Relaxed structures: TiTaW2

Films of TiTaW2 with (010) faces were cut to different thicknesses. Each has the bulk's composition, and bare surfaces. Indices refer to the conventional cell of the ordered crystal (Imm2). The in-plane lattice was held at the bulk's, and all atoms relaxed.

TiTaW2 (Imm2), relaxed in PBEsol (GPAW):
{"group": "Imm2", "cell": {"a": 3.167, "b": 4.51, "c": 9.055}, "sites": [["Ta", "2b", 0, 0.5, 0.7564], ["Ti", "2a", 0, 0, 0.9941], ["W", "2a", 0, 0, 0.5067], ["W", "2b", 0, 0.5, 0.2428]]}

TiTaW2 (Imm2), relaxed in vdW-DF2 (VASP):
{"group": "Imm2", "cell": {"a": 3.262, "b": 4.633, "c": 9.327}, "sites": [["Ta", "2b", 0, 0.5, 0.7566], ["Ti", "2a", 0, 0, 0.9937], ["W", "2a", 0, 0, 0.5071], ["W", "2b", 0, 0.5, 0.2427]]}

The (010) surface of TiTaW2 (Imm2), 4.5 Å film, relaxed in r2SCAN (VASP):
8
Lattice="9.1284 0 0 0 3.1944 0 0 0 15.2544" pbc="T T F"
Ti 4.688 1.597 6.444
Ta 2.145 0 6.467
W 6.942 0 6.727
W 9.046 1.597 6.748
W 4.482 0 8.507
W 2.378 1.597 8.527
Ti 0.123 0 8.811
Ta 6.71 1.597 8.788

The (010) surface of TiTaW2 (Imm2), 4.5 Å film, relaxed in PBEsol (GPAW):
8
Lattice="9.0549 0 0 0 3.1668 0 0 0 15.2544" pbc="T T F"
Ta 2.149 0 6.472
Ti 4.635 1.583 6.464
W 6.881 0 6.717
W 8.973 1.583 6.742
W 4.446 0 8.513
W 2.353 1.583 8.538
Ti 0.107 0 8.79
Ta 6.676 1.583 8.782

The (010) surface of TiTaW2 (Imm2), 4.5 Å film, relaxed in vdW-DF2 (VASP):
8
Lattice="9.328 0 0 0 3.2623 0 0 0 15.2544" pbc="T T F"
Ta 2.217 0 6.447
Ti 4.776 1.631 6.447
W 7.082 0 6.687
W 9.246 1.631 6.709
W 4.582 0 8.546
W 2.418 1.631 8.567
Ti 0.112 0 8.807
Ta 6.881 1.631 8.808

The (010) surface of TiTaW2 (Imm2), 6.8 Å film, relaxed in r2SCAN (VASP):
12
Lattice="9.1284 0 0 0 3.1944 0 0 0 17.5087" pbc="T T F"
Ta 2.149 0 6.531
W 6.956 0 6.545
Ti 4.667 1.597 6.585
W 9.056 1.597 6.563
Ti 0.032 0 8.754
W 4.517 0 8.754
W 2.295 1.597 8.754
Ta 6.834 1.597 8.754
Ti 4.667 1.597 10.924
W 9.056 1.597 10.945
Ta 2.149 0 10.978
W 6.956 0 10.963

The (010) surface of TiTaW2 (Imm2), 6.8 Å film, relaxed in PBEsol (GPAW):
12
Lattice="9.0549 0 0 0 3.1668 0 0 0 17.5087" pbc="T T F"
Ta 2.156 0 6.533
W 6.88 0 6.56
Ti 4.614 1.583 6.578
W 8.991 1.583 6.582
Ti 0.033 0 8.754
W 4.483 0 8.754
W 2.281 1.583 8.754
Ta 6.775 1.583 8.754
W 6.88 0 10.949
Ti 4.614 1.583 10.93
W 8.991 1.583 10.926
Ta 2.156 0 10.975

The (010) surface of TiTaW2 (Imm2), 6.8 Å film, relaxed in vdW-DF2 (VASP):
12
Lattice="9.328 0 0 0 3.2623 0 0 0 17.5087" pbc="T T F"
Ta 2.216 0 6.472
W 7.086 0 6.492
Ti 4.761 1.631 6.531
W 9.261 1.631 6.521
Ti 0.037 0 8.754
W 4.617 0 8.754
W 2.348 1.631 8.754
Ta 6.98 1.631 8.754
Ta 2.216 0 11.037
W 7.086 0 11.017
Ti 4.761 1.631 10.978
W 9.261 1.631 10.988

The (010) surface of TiTaW2 (Imm2), 9.0 Å film, relaxed in r2SCAN (VASP):
16
Lattice="9.1284 0 0 0 3.1944 0 0 0 19.7631" pbc="T T F"
Ta 2.112 0 6.528
W 6.98 0 6.603
Ti 4.692 1.597 6.557
W 9.04 1.597 6.597
W 4.515 0 8.696
W 2.321 1.597 8.696
Ti 0.04 0 8.814
Ta 6.813 1.597 8.791
Ti 4.605 1.597 10.949
Ta 2.249 0 10.972
W 6.885 0 11.067
W 9.079 1.597 11.067
Ti 0.128 0 13.206
W 4.476 0 13.166
W 2.416 1.597 13.16
Ta 6.676 1.597 13.235

The (010) surface of TiTaW2 (Imm2), 9.0 Å film, relaxed in PBEsol (GPAW):
16
Lattice="9.0549 0 0 0 3.1668 0 0 0 19.7631" pbc="T T F"
Ta 2.127 0 6.533
W 6.902 0 6.62
Ti 4.635 1.583 6.567
W 8.977 1.583 6.625
W 4.483 0 8.703
W 2.298 1.583 8.704
Ti 0.037 0 8.808
Ta 6.762 1.583 8.796
Ta 2.234 0 10.967
Ti 4.565 1.583 10.956
W 6.826 0 11.059
W 9.01 1.583 11.06
W 4.45 0 13.138
W 2.374 1.583 13.143
Ti 0.107 0 13.196
Ta 6.654 1.583 13.23

The (010) surface of TiTaW2 (Imm2), 9.0 Å film, relaxed in vdW-DF2 (VASP):
16
Lattice="9.328 0 0 0 3.2623 0 0 0 19.7631" pbc="T T F"
Ta 2.191 0 6.444
W 7.105 0 6.524
Ti 4.781 1.631 6.494
W 9.247 1.631 6.536
W 4.616 0 8.678
W 2.368 1.631 8.671
Ti 0.041 0 8.775
Ta 6.964 1.631 8.762
Ta 2.3 0 11.001
Ti 4.705 1.631 10.988
W 7.032 0 11.092
W 9.28 1.631 11.085
W 4.583 0 13.227
W 2.441 1.631 13.239
Ti 0.117 0 13.269
Ta 6.855 1.631 13.319
